Relaxed structures: Mn2Ag2AsS6

The Mn and As atoms of Mn2Ag2AsS6 were arranged in different patterns on the sites that they share. All patterns used one cell of 22 atoms with 6 of these sites, and the atoms and the lattice relaxed.

Mn2Ag2AsS6 (C2/m), C2/m order with 67% unlike pairs, spin-polarized, not the ground state, relaxed in PBEsol:
{"group": "C2/m", "cell": {"a": 5.943, "b": 10.026, "c": 7.155, "beta": 100.11}, "sites": [["Ag", "4g", 0, 0.1512, 0], ["As", "2c", 0, 0, 0.5], ["Mn", "4h", 0, 0.3451, 0.5], ["S", "4i", 0.12, 0.5, 0.3129], ["S", "8j", 0.1423, 0.1767, 0.3244]]}

Mn2Ag2AsS6 (C2), spin-polarized, relaxed in PBEsol:
{"group": "C2", "cell": {"a": 5.914, "b": 10.258, "c": 6.54, "beta": 99.49}, "sites": [["Ag", "2a", 0, 0.2322, 0], ["Ag", "2a", 0, 0.9537, 0], ["As", "2b", 0, 0.1419, 0.5], ["Mn", "2b", 0, 0.4802, 0.5], ["Mn", "2b", 0, 0.8095, 0.5], ["S", "4c", 0.1841, 0.6469, 0.7061], ["S", "4c", 0.2105, 0.9689, 0.7005], ["S", "4c", 0.211, 0.3254, 0.7139]]}

Mn2Ag2AsS6 (C2/m), C2/m order with 56% unlike pairs, spin-polarized, relaxed in r2SCAN (doubtful):
{"group": "C2/m", "cell": {"a": 13.979, "b": 10.636, "c": 6.088, "beta": 97.03}, "sites": [["Ag", "8j", 0.2347, 0.1433, 0.1658], ["As", "4g", 0, 0.1587, 0], ["Mn", "2b", 0, 0.5, 0], ["Mn", "2c", 0, 0, 0.5], ["Mn", "4h", 0, 0.341, 0.5], ["S", "4i", 0.093, 0.5, 0.3527], ["S", "4i", 0.111, 0, 0.877], ["S", "8j", 0.0956, 0.342, 0.8542], ["S", "8j", 0.096, 0.171, 0.3785]]}

Mn2Ag2AsS6 (C2/c), spin-polarized, relaxed in r2SCAN (doubtful):
{"group": "C2/c", "cell": {"a": 13.754, "b": 10.606, "c": 6.109, "beta": 98.7}, "sites": [["Ag", "8f", 0.2354, 0.1304, 0.3714], ["As", "4e", 0, 0.0912, 0.25], ["Mn", "4e", 0, 0.2471, 0.75], ["Mn", "4e", 0, 0.4137, 0.25], ["S", "8f", 0.0925, 0.4151, 0.6154], ["S", "8f", 0.103, 0.2562, 0.1199], ["S", "8f", 0.1057, 0.0919, 0.6298]]}
